Relaxed structures: V4Au2CN

Films of V4Au2CN with (10-10) faces were cut to different thicknesses. Each has the bulk's composition, and bare surfaces. The in-plane lattice was held at the bulk's, and all atoms relaxed.

V4Au2CN (P-3m1), relaxed in PBEsol:
{"group": "P-3m1", "cell": {"a": 2.908, "c": 13.127}, "sites": [["Au", "2d", "1/3", "2/3", 0.7483], ["C", "1a", 0, 0, 0], ["N", "1b", 0, 0, 0.5], ["V", "2d", "1/3", "2/3", 0.0813], ["V", "2d", "1/3", "2/3", 0.4221]]}

The (10-10) surface of V4Au2CN (P-3m1), 5.0 Å film, spin-polarized, relaxed in r2SCAN (doubtful):
16
Lattice="2.933 0 0 0 13.1756 0 0 0 17.1969" pbc="T T F"
Au 0 9.837 6.625
V 0 1.004 6.688
V 0 5.569 6.657
C 1.466 12.99 7.239
N 1.466 6.7 7.278
Au 0 3.304 7.956
V 0 7.649 8.232
V 0 12.083 8.276
V 1.466 1.093 8.921
V 1.466 5.527 8.965
Au 1.466 9.872 9.241
N 0 6.476 9.918
C 0 0.186 9.958
V 1.466 7.607 10.54
V 1.466 12.172 10.509
Au 1.466 3.338 10.572

The (10-10) surface of V4Au2CN (P-3m1), 5.0 Å film, spin-polarized, relaxed in PBEsol:
16
Lattice="2.9081 0 0 0 13.1274 0 0 0 17.1969" pbc="T T F"
V 0 5.613 6.727
Au 0 9.822 6.674
V 0 0.988 6.788
N 1.454 6.706 7.262
C 1.454 12.936 7.253
Au 0 3.323 7.923
V 0 7.623 8.239
V 0 12.002 8.259
V 1.454 1.125 8.938
V 1.454 5.504 8.958
Au 1.454 9.804 9.274
C 0 0.191 9.944
N 0 6.421 9.935
V 1.454 12.14 10.409
Au 1.454 3.305 10.523
V 1.454 7.514 10.47

The (10-10) surface of V4Au2CN (P-3m1), 7.6 Å film, relaxed in r2SCAN:
24
Lattice="2.933 0 0 0 13.1756 0 0 0 19.7151" pbc="T T F"
Au 0 9.85 6.569
V 0 1.011 6.828
V 0 5.635 6.766
N 1.466 6.748 7.16
C 1.466 12.97 7.22
Au 0 3.341 7.965
V 0 7.642 8.182
V 0 12.044 8.213
V 1.466 1.059 8.932
V 1.466 5.607 8.909
Au 1.466 9.823 9.167
C 0 0 9.858
N 0 6.588 9.858
Au 1.466 3.352 10.548
V 1.466 7.568 10.806
V 1.466 12.117 10.783
V 0 1.132 11.502
V 0 5.534 11.533
Au 0 9.834 11.75
C 1.466 0.205 12.495
N 1.466 6.428 12.555
V 0 7.541 12.949
V 0 12.165 12.887
Au 0 3.326 13.146

The (10-10) surface of V4Au2CN (P-3m1), 7.6 Å film, relaxed in PBEsol:
24
Lattice="2.9081 0 0 0 13.1274 0 0 0 19.7151" pbc="T T F"
Au 0 9.805 6.601
V 0 1.051 6.812
V 0 5.56 6.781
N 1.454 6.675 7.196
C 1.454 12.968 7.226
Au 0 3.317 8.056
V 0 7.601 8.176
V 0 12.025 8.208
V 1.454 1.058 8.962
V 1.454 5.568 8.954
Au 1.454 9.798 9.125
C 0 0 9.858
N 0 6.564 9.858
Au 1.454 3.33 10.59
V 1.454 7.559 10.762
V 1.454 12.07 10.753
V 0 1.102 11.507
V 0 5.526 11.539
Au 0 9.811 11.659
C 1.454 0.159 12.489
N 1.454 6.453 12.519
V 0 7.568 12.934
V 0 12.076 12.903
Au 0 3.322 13.114

The (10-10) surface of V4Au2CN (P-3m1), 10.1 Å film, relaxed in r2SCAN:
32
Lattice="2.933 0 0 0 13.1756 0 0 0 22.2332" pbc="T T F"
Au 0 9.871 6.502
V 0 1.063 6.773
V 0 5.551 6.762
N 1.466 6.683 7.115
C 1.466 13.048 7.194
Au 0 3.308 8.046
V 0 7.64 8.08
V 0 12.067 8.16
V 1.466 5.611 8.917
V 1.466 1.028 8.99
Au 1.466 9.824 9.085
N 0 6.696 9.755
C 0 13.11 9.855
Au 1.466 3.35 10.606
V 1.466 12.076 10.744
V 1.466 7.569 10.778
V 0 1.099 11.489
V 0 5.607 11.456
Au 0 9.826 11.628
C 1.466 0.066 12.378
N 1.466 6.48 12.478
Au 0 3.352 13.148
V 0 12.147 13.243
V 0 7.564 13.316
V 1.466 1.108 14.074
V 1.466 5.536 14.153
Au 1.466 9.868 14.187
C 0 0.127 15.039
N 0 6.493 15.119
V 1.466 7.625 15.471
V 1.466 12.113 15.46
Au 1.466 3.305 15.732

The (10-10) surface of V4Au2CN (P-3m1), 10.1 Å film, relaxed in PBEsol:
32
Lattice="2.9081 0 0 0 13.1274 0 0 0 22.2332" pbc="T T F"
Au 0 9.822 6.578
V 0 1.083 6.786
V 0 5.508 6.786
N 1.454 6.629 7.171
C 1.454 13.017 7.218
Au 0 3.298 8.12
V 0 7.59 8.12
V 0 12.034 8.175
V 1.454 1.038 9.006
V 1.454 5.582 8.981
Au 1.454 9.797 9.092
N 0 6.649 9.806
C 0 13.075 9.86
Au 1.454 3.32 10.64
V 1.454 12.04 10.737
V 1.454 7.578 10.756
V 0 1.087 11.496
V 0 5.549 11.477
Au 0 9.807 11.593
C 1.454 0.052 12.373
N 1.454 6.478 12.427
Au 0 3.331 13.141
V 0 12.09 13.227
V 0 7.546 13.252
V 1.454 1.093 14.058
V 1.454 5.538 14.113
Au 1.454 9.829 14.114
C 0 0.11 15.015
N 0 6.499 15.062
V 1.454 7.619 15.447
V 1.454 12.044 15.447
Au 1.454 3.306 15.655

The (10-10) surface of V4Au2CN (P-3m1), 12.6 Å film, relaxed in r2SCAN:
40
Lattice="2.933 0 0 0 13.1756 0 0 0 24.7513" pbc="T T F"
Au 0 9.841 6.492
V 0 1.099 6.763
V 0 5.527 6.769
N 1.466 6.646 7.13
C 1.466 13.075 7.165
Au 0 3.316 8.091
V 0 7.607 8.104
V 0 12.094 8.121
V 1.466 1.035 8.972
V 1.466 5.606 8.961
Au 1.466 9.842 9.03
N 0 6.67 9.807
C 0 13.118 9.831
Au 1.466 3.329 10.643
V 1.466 7.644 10.723
V 1.466 12.081 10.709
V 0 1.064 11.504
V 0 5.584 11.503
Au 0 9.856 11.588
C 1.466 0 12.376
N 1.466 6.588 12.376
Au 0 3.32 13.163
V 0 7.592 13.248
V 0 12.112 13.248
V 1.466 1.094 14.043
V 1.466 5.532 14.029
Au 1.466 9.847 14.109
C 0 0.058 14.92
N 0 6.506 14.944
Au 1.466 3.334 15.721
V 1.466 7.57 15.79
V 1.466 12.14 15.779
V 0 1.082 16.63
V 0 5.569 16.647
Au 0 9.859 16.66
C 1.466 0.101 17.587
N 1.466 6.53 17.621
V 0 7.648 17.982
V 0 12.076 17.989
Au 0 3.335 18.26

The (10-10) surface of V4Au2CN (P-3m1), 12.6 Å film, relaxed in PBEsol:
40
Lattice="2.9081 0 0 0 13.1274 0 0 0 24.7513" pbc="T T F"
Au 0 9.816 6.571
V 0 1.098 6.785
V 0 5.501 6.8
N 1.454 6.62 7.181
C 1.454 13.027 7.207
Au 0 3.299 8.143
V 0 7.584 8.134
V 0 12.045 8.158
V 1.454 1.037 9.003
V 1.454 5.577 8.995
Au 1.454 9.807 9.07
N 0 6.635 9.826
C 0 13.077 9.851
Au 1.454 3.314 10.667
V 1.454 7.612 10.726
V 1.454 12.038 10.718
V 0 1.063 11.513
V 0 5.561 11.514
Au 0 9.82 11.59
C 1.454 0 12.376
N 1.454 6.564 12.376
Au 0 3.308 13.161
V 0 7.566 13.238
V 0 12.064 13.238
V 1.454 1.089 14.033
V 1.454 5.516 14.025
Au 1.454 9.813 14.084
C 0 0.051 14.9
N 0 6.492 14.926
Au 1.454 3.32 15.681
V 1.454 12.09 15.749
V 1.454 7.551 15.757
V 0 1.082 16.594
V 0 5.544 16.617
Au 0 9.828 16.608
C 1.454 0.1 17.544
N 1.454 6.507 17.57
V 0 7.627 17.952
V 0 12.029 17.966
Au 0 3.312 18.18
